Relaxed structures: In2O3

In In2O3, one In atom in 16 was replaced by Sc, Sr or Re. All runs used one cell of 40 atoms, in which the atoms and the lattice relaxed.

Sc substituting for In in In2O3 (R-3c), 1 in 16, relaxed in r2SCAN:
{"group": "R3", "cell": {"a": 10.991, "c": 14.553}, "sites": [["In", "3a", 0, 0, 0.1429], ["In", "3a", 0, 0, 0.357], ["In", "3a", 0, 0, 0.8569], ["In", "9b", 0.0002, 0.5001, 0.6432], ["In", "9b", 0.0015, 0.5011, 0.3571], ["In", "9b", 0.1663, 0.8329, 0.4766], ["In", "9b", 0.1668, 0.3348, 0.1908], ["O", "9b", 0.0005, 0.149, 0.2501], ["O", "9b", 0.0179, 0.3335, 0.0834], ["O", "9b", 0.0181, 0.8327, 0.0835], ["O", "9b", 0.0182, 0.1792, 0.5835], ["O", "9b", 0.0186, 0.685, 0.5832], ["O", "9b", 0.1474, 0.1455, 0.7486], ["O", "9b", 0.1663, 0.685, 0.0829], ["O", "9b", 0.1665, 0.4809, 0.5833], ["Sc", "3a", 0, 0, 0.6446]]}

Sc substituting for In in In2O3 (R-3c), 1 in 16, relaxed in PBEsol:
{"group": "R3", "cell": {"a": 10.997, "c": 14.525}, "sites": [["In", "3a", 0, 0, 0.1425], ["In", "3a", 0, 0, 0.3575], ["In", "3a", 0, 0, 0.8573], ["In", "9b", 0.0002, 0.5001, 0.6428], ["In", "9b", 0.0018, 0.5013, 0.3575], ["In", "9b", 0.1662, 0.8329, 0.4763], ["In", "9b", 0.1668, 0.3351, 0.1913], ["O", "9b", 0.0006, 0.1487, 0.2501], ["O", "9b", 0.0182, 0.3335, 0.0834], ["O", "9b", 0.0184, 0.8326, 0.0836], ["O", "9b", 0.0185, 0.1787, 0.5835], ["O", "9b", 0.0189, 0.6854, 0.5832], ["O", "9b", 0.1469, 0.1445, 0.7482], ["O", "9b", 0.1663, 0.6854, 0.0829], ["O", "9b", 0.1665, 0.4806, 0.5833], ["Sc", "3a", 0, 0, 0.6444]]}

Sc substituting for In in In2O3 (R-3c), 1 in 16, relaxed in r2SCAN+D3(BJ)-ATM:
{"group": "R3", "cell": {"a": 10.975, "c": 14.512}, "sites": [["In", "3a", 0, 0, 0.1428], ["In", "3a", 0, 0, 0.3572], ["In", "3a", 0, 0, 0.8571], ["In", "9b", 0, 0.5004, 0.1431], ["In", "9b", 0.0002, 0.5001, 0.643], ["In", "9b", 0.0015, 0.5011, 0.3572], ["In", "9b", 0.1668, 0.3348, 0.1909], ["O", "9b", 0.0006, 0.149, 0.2501], ["O", "9b", 0.018, 0.3335, 0.0834], ["O", "9b", 0.0181, 0.8327, 0.0835], ["O", "9b", 0.0183, 0.1792, 0.5835], ["O", "9b", 0.0186, 0.685, 0.5832], ["O", "9b", 0.1474, 0.1455, 0.7486], ["O", "9b", 0.1663, 0.6851, 0.0829], ["O", "9b", 0.1665, 0.4809, 0.5833], ["Sc", "3a", 0, 0, 0.6445]]}

Sr substituting for In in In2O3 (R-3c), 1 in 16, spin-polarized, relaxed in r2SCAN:
{"group": "R3", "cell": {"a": 11.095, "c": 14.64}, "sites": [["In", "3a", 0, 0, 0.1423], ["In", "3a", 0, 0, 0.3558], ["In", "3a", 0, 0, 0.8505], ["In", "9b", 0.0006, 0.5003, 0.6431], ["In", "9b", 0.0065, 0.5026, 0.8561], ["In", "9b", 0.1664, 0.3347, 0.4758], ["In", "9b", 0.1674, 0.8318, 0.6912], ["O", "9b", 0.0018, 0.3537, 0.7483], ["O", "9b", 0.0021, 0.8472, 0.7542], ["O", "9b", 0.0037, 0.6518, 0.2531], ["O", "9b", 0.0192, 0.8345, 0.0836], ["O", "9b", 0.0208, 0.2127, 0.5816], ["O", "9b", 0.1485, 0.0046, 0.2497], ["O", "9b", 0.1698, 0.6854, 0.0874], ["O", "9b", 0.1715, 0.4885, 0.5844], ["Sr", "3a", 0, 0, 0.6255]]}

Sr substituting for In in In2O3 (R-3c), 1 in 16, spin-polarized, relaxed in PBEsol:
{"group": "R3", "cell": {"a": 11.098, "c": 14.617}, "sites": [["In", "3a", 0, 0, 0.1419], ["In", "3a", 0, 0, 0.3562], ["In", "3a", 0, 0, 0.8523], ["In", "9b", 0.0005, 0.5003, 0.6426], ["In", "9b", 0.006, 0.5022, 0.8563], ["In", "9b", 0.1666, 0.3346, 0.4758], ["In", "9b", 0.1676, 0.832, 0.6915], ["O", "9b", 0.0013, 0.3535, 0.7482], ["O", "9b", 0.0023, 0.8478, 0.7544], ["O", "9b", 0.0037, 0.6514, 0.2529], ["O", "9b", 0.0195, 0.8345, 0.0835], ["O", "9b", 0.021, 0.2107, 0.5813], ["O", "9b", 0.1481, 0.0043, 0.2495], ["O", "9b", 0.1693, 0.6857, 0.0866], ["O", "9b", 0.1709, 0.4875, 0.5846], ["Sr", "3a", 0, 0, 0.6277]]}

Sr substituting for In in In2O3 (R-3c), 1 in 16, spin-polarized, relaxed in r2SCAN+D3(BJ)-ATM:
{"group": "R3", "cell": {"a": 11.078, "c": 14.593}, "sites": [["In", "3a", 0, 0, 0.1421], ["In", "3a", 0, 0, 0.3559], ["In", "3a", 0, 0, 0.8504], ["In", "9b", 0.0007, 0.5003, 0.643], ["In", "9b", 0.0065, 0.5028, 0.8564], ["In", "9b", 0.1664, 0.3347, 0.4757], ["In", "9b", 0.1674, 0.8318, 0.6914], ["O", "9b", 0.0018, 0.3538, 0.7484], ["O", "9b", 0.0019, 0.8472, 0.7539], ["O", "9b", 0.0036, 0.6517, 0.2531], ["O", "9b", 0.0192, 0.8344, 0.0836], ["O", "9b", 0.0207, 0.2128, 0.5818], ["O", "9b", 0.1485, 0.0047, 0.2497], ["O", "9b", 0.1699, 0.6854, 0.0875], ["O", "9b", 0.1716, 0.4886, 0.5844], ["Sr", "3a", 0, 0, 0.6247]]}

Re substituting for In in In2O3 (R-3c), 1 in 16, spin-polarized, relaxed in r2SCAN:
{"group": "R3", "cell": {"a": 11.034, "c": 14.542}, "sites": [["In", "3a", 0, 0, 0.1437], ["In", "3a", 0, 0, 0.3581], ["In", "3a", 0, 0, 0.8631], ["In", "9b", 0.0002, 0.5003, 0.1413], ["In", "9b", 0.1667, 0.8311, 0.1912], ["In", "9b", 0.1673, 0.832, 0.976], ["In", "9b", 0.1673, 0.3355, 0.6904], ["O", "9b", 0.0027, 0.1503, 0.2505], ["O", "9b", 0.0149, 0.1698, 0.5873], ["O", "9b", 0.019, 0.8337, 0.0826], ["O", "9b", 0.019, 0.3342, 0.0842], ["O", "9b", 0.0222, 0.6863, 0.5812], ["O", "9b", 0.1432, 0.1426, 0.7453], ["O", "9b", 0.1633, 0.478, 0.5813], ["O", "9b", 0.1656, 0.6846, 0.0829], ["Re", "3a", 0, 0, 0.6523]]}

Re substituting for In in In2O3 (R-3c), 1 in 16, spin-polarized, relaxed in PBEsol:
{"group": "R3", "cell": {"a": 11.043, "c": 14.511}, "sites": [["In", "3a", 0, 0, 0.1434], ["In", "3a", 0, 0, 0.3586], ["In", "3a", 0, 0, 0.8637], ["In", "9b", 0.1664, 0.8327, 0.4738], ["In", "9b", 0.167, 0.8309, 0.1917], ["In", "9b", 0.1674, 0.832, 0.9756], ["In", "9b", 0.1675, 0.3358, 0.6907], ["O", "9b", 0.0028, 0.15, 0.2505], ["O", "9b", 0.0149, 0.168, 0.5879], ["O", "9b", 0.0194, 0.3343, 0.0842], ["O", "9b", 0.0196, 0.8339, 0.0826], ["O", "9b", 0.0228, 0.6867, 0.5811], ["O", "9b", 0.142, 0.1419, 0.745], ["O", "9b", 0.1632, 0.4775, 0.5812], ["O", "9b", 0.1656, 0.6849, 0.0829], ["Re", "3a", 0, 0, 0.6524]]}

Re substituting for In in In2O3 (R-3c), 1 in 16, spin-polarized, relaxed in r2SCAN+D3(BJ)-ATM:
{"group": "R3", "cell": {"a": 11.019, "c": 14.498}, "sites": [["In", "3a", 0, 0, 0.1436], ["In", "3a", 0, 0, 0.3583], ["In", "3a", 0, 0, 0.8633], ["In", "9b", 0.0002, 0.5003, 0.1412], ["In", "9b", 0.1667, 0.8311, 0.1913], ["In", "9b", 0.1673, 0.8321, 0.9758], ["In", "9b", 0.1673, 0.3355, 0.6906], ["O", "9b", 0.0027, 0.1502, 0.2506], ["O", "9b", 0.0151, 0.17, 0.5871], ["O", "9b", 0.019, 0.3342, 0.0842], ["O", "9b", 0.0191, 0.8337, 0.0826], ["O", "9b", 0.0223, 0.6863, 0.5813], ["O", "9b", 0.1433, 0.1426, 0.7454], ["O", "9b", 0.1633, 0.4779, 0.5813], ["O", "9b", 0.1656, 0.6847, 0.0829], ["Re", "3a", 0, 0, 0.6522]]}
